Relaxed structures: SrTiN2

In SrTiN2, every Ti atom was replaced by Zr or Hf. Each began in the structure of SrTiN2, and the atoms and the lattice relaxed within its symmetry.

SrTiN2 (P4/nmm), relaxed in AM05 (VASP):
{"group": "P4/nmm", "origin": 2, "cell": {"a": 3.865, "c": 7.665}, "sites": [["N", "2a", 0.25, 0.75, 0], ["N", "2c", 0.25, 0.25, 0.3242], ["Sr", "2c", 0.25, 0.25, 0.6626], ["Ti", "2c", 0.25, 0.25, 0.0859]]}

SrTiN2 (P4/nmm), relaxed in SCAN+rVV10 (VASP):
{"group": "P4/nmm", "origin": 2, "cell": {"a": 3.873, "c": 7.689}, "sites": [["N", "2a", 0.25, 0.75, 0], ["N", "2c", 0.25, 0.25, 0.3237], ["Sr", "2c", 0.25, 0.25, 0.6617], ["Ti", "2c", 0.25, 0.25, 0.0861]]}

SrZrN2 (P4/nmm), relaxed in AM05 (VASP):
{"group": "P4/nmm", "origin": 2, "cell": {"a": 4.033, "c": 8.231}, "sites": [["N", "2a", 0.25, 0.75, 0], ["N", "2c", 0.25, 0.25, 0.3378], ["Sr", "2c", 0.25, 0.25, 0.6428], ["Zr", "2c", 0.25, 0.25, 0.0943]]}

SrZrN2 (P4/nmm), relaxed in SCAN+rVV10 (VASP):
{"group": "P4/nmm", "origin": 2, "cell": {"a": 4.045, "c": 8.263}, "sites": [["N", "2a", 0.25, 0.75, 0], ["N", "2c", 0.25, 0.25, 0.3374], ["Sr", "2c", 0.25, 0.25, 0.6425], ["Zr", "2c", 0.25, 0.25, 0.0948]]}

SrHfN2 (P4/nmm), relaxed in PBEsol (Quantum ESPRESSO):
{"group": "P4/nmm", "origin": 2, "cell": {"a": 4.005, "c": 8.207}, "sites": [["Hf", "2c", 0.25, 0.25, 0.0933], ["N", "2a", 0.25, 0.75, 0], ["N", "2c", 0.25, 0.25, 0.3369], ["Sr", "2c", 0.25, 0.25, 0.6415]]}

SrHfN2 (P4/nmm), relaxed in AM05 (VASP):
{"group": "P4/nmm", "origin": 2, "cell": {"a": 4.001, "c": 8.18}, "sites": [["Hf", "2c", 0.25, 0.25, 0.0922], ["N", "2a", 0.25, 0.75, 0], ["N", "2c", 0.25, 0.25, 0.3352], ["Sr", "2c", 0.25, 0.25, 0.6431]]}

SrHfN2 (P4/nmm), relaxed in SCAN+rVV10 (VASP):
{"group": "P4/nmm", "origin": 2, "cell": {"a": 4.003, "c": 8.168}, "sites": [["Hf", "2c", 0.25, 0.25, 0.0923], ["N", "2a", 0.25, 0.75, 0], ["N", "2c", 0.25, 0.25, 0.3342], ["Sr", "2c", 0.25, 0.25, 0.644]]}

SrHfN2 (P4/nmm), held on the lattice of SrTiN2, relaxed in r2SCAN (VASP):
{"group": "P4/nmm", "origin": 2, "cell": {"a": 3.884, "c": 7.719}, "sites": [["Hf", "2c", 0.25, 0.25, 0.096], ["N", "2a", 0.25, 0.75, 0], ["N", "2c", 0.25, 0.25, 0.3462], ["Sr", "2c", 0.25, 0.25, 0.6513]]}

SrHfN2 (P4/nmm), held on the lattice of SrTiN2, relaxed in PBEsol (Quantum ESPRESSO):
{"group": "P4/nmm", "origin": 2, "cell": {"a": 3.855, "c": 7.647}, "sites": [["Hf", "2c", 0.25, 0.25, 0.0975], ["N", "2a", 0.25, 0.75, 0], ["N", "2c", 0.25, 0.25, 0.3504], ["Sr", "2c", 0.25, 0.25, 0.6521]]}

SrHfN2 (P4/nmm), held on the lattice of SrTiN2, relaxed in AM05 (VASP):
{"group": "P4/nmm", "origin": 2, "cell": {"a": 3.865, "c": 7.665}, "sites": [["Hf", "2c", 0.25, 0.25, 0.0959], ["N", "2a", 0.25, 0.75, 0], ["N", "2c", 0.25, 0.25, 0.3477], ["Sr", "2c", 0.25, 0.25, 0.6523]]}

SrHfN2 (P4/nmm), held on the lattice of SrTiN2, relaxed in SCAN+rVV10 (VASP):
{"group": "P4/nmm", "origin": 2, "cell": {"a": 3.872, "c": 7.689}, "sites": [["Hf", "2c", 0.25, 0.25, 0.0958], ["N", "2a", 0.25, 0.75, 0], ["N", "2c", 0.25, 0.25, 0.3458], ["Sr", "2c", 0.25, 0.25, 0.652]]}
